Relaxed structures: Zr2S3Se

In Zr2S3Se, one S atom in 12 (site 1 of 3) was replaced by Cl, Sb or I. All runs used one cell of 24 atoms, in which the atoms and the lattice relaxed.

Cl substituting for S (site 1 of 3) in Zr2S3Se (P3m1), 1 in 12, relaxed in PBE+D3(BJ) (GPAW):
{"group": "P3m1", "cell": {"a": 7.283, "c": 11.643}, "sites": [["Cl", "1a", 0, 0, 0.3664], ["S", "1b", "1/3", "2/3", 0.1307], ["S", "1b", "1/3", "2/3", 0.6284], ["S", "3d", 0.0019, 0.5009, 0.373], ["S", "3d", 0.3296, 0.1648, 0.6227], ["S", "3d", 0.3341, 0.1671, 0.1307], ["Se", "1a", 0, 0, 0.8657], ["Se", "3d", 0.0001, 0.5, 0.8654], ["Zr", "1c", "2/3", "1/3", 0.0075], ["Zr", "1c", "2/3", "1/3", 0.4991], ["Zr", "3d", 0.1667, 0.3333, 0.0082], ["Zr", "3d", 0.1717, 0.3434, 0.5007]]}

Sb substituting for S (site 1 of 3) in Zr2S3Se (P3m1), 1 in 12, spin-polarized, relaxed in PBE+D3(BJ) (GPAW):
{"group": "P3m1", "cell": {"a": 7.303, "c": 11.662}, "sites": [["S", "1b", "1/3", "2/3", 0.1274], ["S", "1b", "1/3", "2/3", 0.6323], ["S", "3d", 0.0017, 0.5009, 0.3763], ["S", "3d", 0.3262, 0.1631, 0.1305], ["S", "3d", 0.3357, 0.1678, 0.6257], ["Sb", "1a", 0, 0, 0.3375], ["Se", "1a", 0, 0, 0.8631], ["Se", "3d", 0.5031, 0.0062, 0.8659], ["Zr", "1c", "2/3", "1/3", 0.0141], ["Zr", "1c", "2/3", "1/3", 0.4956], ["Zr", "3d", 0.1673, 0.3347, 0.004], ["Zr", "3d", 0.1697, 0.3395, 0.5076]]}

I substituting for S (site 1 of 3) in Zr2S3Se (P3m1), 1 in 12, relaxed in PBE+D3(BJ) (GPAW):
{"group": "P3m1", "cell": {"a": 7.314, "c": 11.923}, "sites": [["I", "1a", 0, 0, 0.3449], ["S", "1b", "1/3", "2/3", 0.1236], ["S", "1b", "1/3", "2/3", 0.6355], ["S", "3d", 0.0027, 0.5014, 0.3834], ["S", "3d", 0.3309, 0.1654, 0.6259], ["S", "3d", 0.3356, 0.1678, 0.1222], ["Se", "1a", 0, 0, 0.865], ["Se", "3d", 0.0006, 0.5003, 0.864], ["Zr", "1c", "2/3", "1/3", 0.0014], ["Zr", "1c", "2/3", "1/3", 0.5041], ["Zr", "3d", 0.1669, 0.3339, 0.0032], ["Zr", "3d", 0.1731, 0.3461, 0.5098]]}
